Relaxed structures: SnSiO4

Biaxial strain was applied to SnSiO4 in the (010) plane. Positive strain is tensile. Indices refer to the conventional cell of the ordered crystal (C2). The atoms and the rest of the lattice relaxed, so that the only stress is the imposed one.

SnSiO4 (C2), relaxed in PBE (VASP):
{"group": "C2", "cell": {"a": 9.141, "b": 5.271, "c": 9.177, "beta": 91.69}, "sites": [["O", "2a", 0, 0.2568, 0], ["O", "2b", 0, 0.508, 0.5], ["O", "4c", 0.1626, 0.6203, 0.2716], ["O", "4c", 0.1694, 0.7175, 0.9265], ["O", "4c", 0.2456, 0.7781, 0.5323], ["Si", "4c", 0.1659, 0.5448, 0.4442], ["Sn", "4c", 0.1666, 0.4569, 0.0809]]}

SnSiO4 (C2), -2.4% biaxial strain in the (010) plane, relaxed in PBE (VASP):
{"group": "C2", "cell": {"a": 8.924, "b": 5.33, "c": 8.955, "beta": 91.7}, "sites": [["O", "2a", 0, 0.241, 0], ["O", "2b", 0, 0.4989, 0.5], ["O", "4c", 0.1655, 0.6318, 0.2668], ["O", "4c", 0.1683, 0.6959, 0.9173], ["O", "4c", 0.2349, 0.8003, 0.5332], ["Si", "4c", 0.1675, 0.5573, 0.4435], ["Sn", "4c", 0.1699, 0.4448, 0.0798]]}

SnSiO4 (C2), -2.4% biaxial strain in the (010) plane, relaxed in PBE+D3(BJ) (SIESTA):
{"group": "C2", "cell": {"a": 8.367, "b": 5.093, "c": 8.831, "beta": 90.1}, "sites": [["O", "2a", 0, 0.7989, 0], ["O", "2b", 0, 0.5688, 0.5], ["O", "4c", 0.1582, 0.3281, 0.0957], ["O", "4c", 0.1628, 0.3253, 0.7316], ["O", "4c", 0.1985, 0.1707, 0.4513], ["Si", "4c", 0.1681, 0.4327, 0.5566], ["Sn", "4c", 0.1689, 0.5593, 0.911]]}

SnSiO4 (C2), -1.2% biaxial strain in the (010) plane, relaxed in PBE (VASP):
{"group": "C2", "cell": {"a": 9.033, "b": 5.301, "c": 9.065, "beta": 91.7}, "sites": [["O", "2a", 0, 0.2491, 0], ["O", "2b", 0, 0.5026, 0.5], ["O", "4c", 0.164, 0.6267, 0.2694], ["O", "4c", 0.1689, 0.7068, 0.9219], ["O", "4c", 0.2403, 0.7887, 0.5332], ["Si", "4c", 0.1667, 0.5507, 0.4439], ["Sn", "4c", 0.1681, 0.4512, 0.0804]]}

SnSiO4 (C2), -1.2% biaxial strain in the (010) plane, relaxed in PBE+D3(BJ) (SIESTA):
{"group": "C2", "cell": {"a": 8.47, "b": 5.047, "c": 8.94, "beta": 90.1}, "sites": [["O", "2a", 0, 0.7905, 0], ["O", "2b", 0, 0.5754, 0.5], ["O", "4c", 0.1592, 0.3165, 0.0923], ["O", "4c", 0.1598, 0.3269, 0.7281], ["O", "4c", 0.2019, 0.1819, 0.4492], ["Si", "4c", 0.1669, 0.4409, 0.5561], ["Sn", "4c", 0.1664, 0.5509, 0.9104]]}

SnSiO4 (C2), +1.2% biaxial strain in the (010) plane, relaxed in PBE (VASP):
{"group": "C2", "cell": {"a": 9.253, "b": 5.239, "c": 9.285, "beta": 91.7}, "sites": [["O", "2a", 0, 0.2643, 0], ["O", "2b", 0, 0.5116, 0.5], ["O", "4c", 0.1606, 0.6128, 0.2735], ["O", "4c", 0.1699, 0.7284, 0.9311], ["O", "4c", 0.2495, 0.7694, 0.5305], ["Si", "4c", 0.1649, 0.5392, 0.4446], ["Sn", "4c", 0.1652, 0.4622, 0.0814]]}

SnSiO4 (C2), +1.2% biaxial strain in the (010) plane, relaxed in PBE+D3(BJ) (SIESTA):
{"group": "C2", "cell": {"a": 8.676, "b": 4.973, "c": 9.157, "beta": 90.1}, "sites": [["O", "2a", 0, 0.7751, 0], ["O", "2b", 0, 0.5833, 0.5], ["O", "4c", 0.1555, 0.3334, 0.7229], ["O", "4c", 0.1611, 0.2954, 0.0859], ["O", "4c", 0.2079, 0.2004, 0.4478], ["Si", "4c", 0.1649, 0.4545, 0.5557], ["Sn", "4c", 0.1626, 0.537, 0.9096]]}

SnSiO4 (C2), +2.4% biaxial strain in the (010) plane, relaxed in PBE (VASP):
{"group": "C2", "cell": {"a": 9.362, "b": 5.208, "c": 9.395, "beta": 91.7}, "sites": [["O", "2a", 0, 0.2719, 0], ["O", "2b", 0, 0.5114, 0.5], ["O", "4c", 0.1583, 0.6041, 0.2752], ["O", "4c", 0.1703, 0.7395, 0.936], ["O", "4c", 0.2491, 0.2636, 0.4716], ["Si", "4c", 0.1638, 0.534, 0.4449], ["Sn", "4c", 0.1639, 0.4671, 0.0819]]}

SnSiO4 (C2), +2.4% biaxial strain in the (010) plane, relaxed in PBE+D3(BJ) (SIESTA):
{"group": "C2", "cell": {"a": 8.778, "b": 4.946, "c": 9.266, "beta": 90.1}, "sites": [["O", "2a", 0, 0.7661, 0], ["O", "2b", 0, 0.5861, 0.5], ["O", "4c", 0.154, 0.3383, 0.7207], ["O", "4c", 0.1619, 0.2842, 0.0825], ["O", "4c", 0.2109, 0.2099, 0.4478], ["Si", "4c", 0.1641, 0.4615, 0.5556], ["Sn", "4c", 0.1613, 0.5301, 0.9094]]}

SnSiO4 (C2), +2.4% biaxial strain in the (010) plane, other dimensions held, relaxed in PBE (VASP):
{"group": "C2", "cell": {"a": 9.362, "b": 5.272, "c": 9.395, "beta": 91.7}, "sites": [["O", "2a", 0, 0.2719, 0], ["O", "2b", 0, 0.5188, 0.5], ["O", "4c", 0.1591, 0.5978, 0.2744], ["O", "4c", 0.1709, 0.7357, 0.937], ["O", "4c", 0.249, 0.2703, 0.4762], ["Si", "4c", 0.1642, 0.5372, 0.4451], ["Sn", "4c", 0.1647, 0.4637, 0.081]]}

SnSiO4 (C2), +2.4% biaxial strain in the (010) plane, other dimensions held, relaxed in PBE+D3(BJ) (SIESTA):
{"group": "C2", "cell": {"a": 8.778, "b": 5.01, "c": 9.266, "beta": 90.1}, "sites": [["O", "2a", 0, 0.7624, 0], ["O", "2b", 0, 0.5811, 0.5], ["O", "4c", 0.1562, 0.3426, 0.7212], ["O", "4c", 0.1616, 0.2829, 0.0812], ["O", "4c", 0.2124, 0.2106, 0.4495], ["Si", "4c", 0.1649, 0.4617, 0.5554], ["Sn", "4c", 0.1624, 0.5305, 0.9103]]}
